BaSr3Ca2O6 (C2/m)

BaSr3Ca2O6 was modelled from CaO (Fm-3m) by replacing 50% of the Ca by Cd in an ordered pattern, then replacing Cd by Sr, then replacing 33.3% of the Ca by Ba in an ordered pattern.

Method
Structure relaxed by r2SCAN in our DFT code. Also run on that structure: the hybrid HSE06 (VASP). Relaxed separately: PBEsol (our DFT code).

Computing times, on virtual CPUs of a shared AMD EPYC server
Method | k-points | One run
r2SCAN (our DFT code) | 6×6×4 | 93 s on 1 CPU
PBEsol (our DFT code) | 6×6×4 | 66 s on 1 CPU
r2SCAN+D3(BJ) (our DFT code) | 6×6×4 | 58 s on 1 CPU
HLE17 (VASP) | 6×6×4 | not given
r2SCAN0 (our DFT code) | 3×3×2 | 72 s on 1 CPU
HSE06 (VASP) | 3×3×2 | not given
One run is the wall time to compute the 12-atom cell from scratch, at fixed geometry with those k-points, plus any analysis of its bands, orbitals and charges, which differs between methods.

Structure
The crystal is monoclinic (C2/m). Its primitive cell in extended XYZ format, in Å:
12
Lattice="0 0 5.139 5.0999 -2.5541 2.5695 5.1067 5.1219 0" pbc="T T T"
O 2.551 0.002 5.139
O 7.641 2.419 2.569
O 7.668 0.153 5.139
O 10.015 2.581 5.139
O 5.104 2.563 5.139
O 5.294 -0.008 2.569
Sr 10.177 2.544 2.569
Sr 5.104 2.563 2.569
Sr 5.131 0.028 5.139
Ba 2.551 0.002 2.569
Ca 7.658 2.492 5.139
Ca 7.651 0.08 2.569

Stability
At 0 K, r2SCAN finds it unstable, with imaginary vibration at the zone centre (down to 56i cm⁻¹).

Properties
Property | Method and value
Band gap (eV) | r2SCAN gives 3.03, HSE06 gives 4.07, PBEsol gives 2.41
Formation energy (eV/atom) | r2SCAN gives −2.967, PBEsol gives −2.802
Volume per atom (Å³) | r2SCAN gives 16.77, PBEsol gives 16.41
Bulk modulus (GPa) | PBEsol gives 93
Mean electronic permittivity | r2SCAN gives 3.61, PBEsol gives 3.97
Shear modulus (GPa) | PBEsol gives 57

In r2SCAN the gap is nearly direct in this ordered cell; the valence edge is mainly O p; the conduction edge is mainly Sr d and Ca d. r2SCAN0 typically makes a semiconductor's gap 0.7 eV too wide. The hybrid r2SCAN0 in our DFT code disagrees on the band gap, giving 5.09 eV.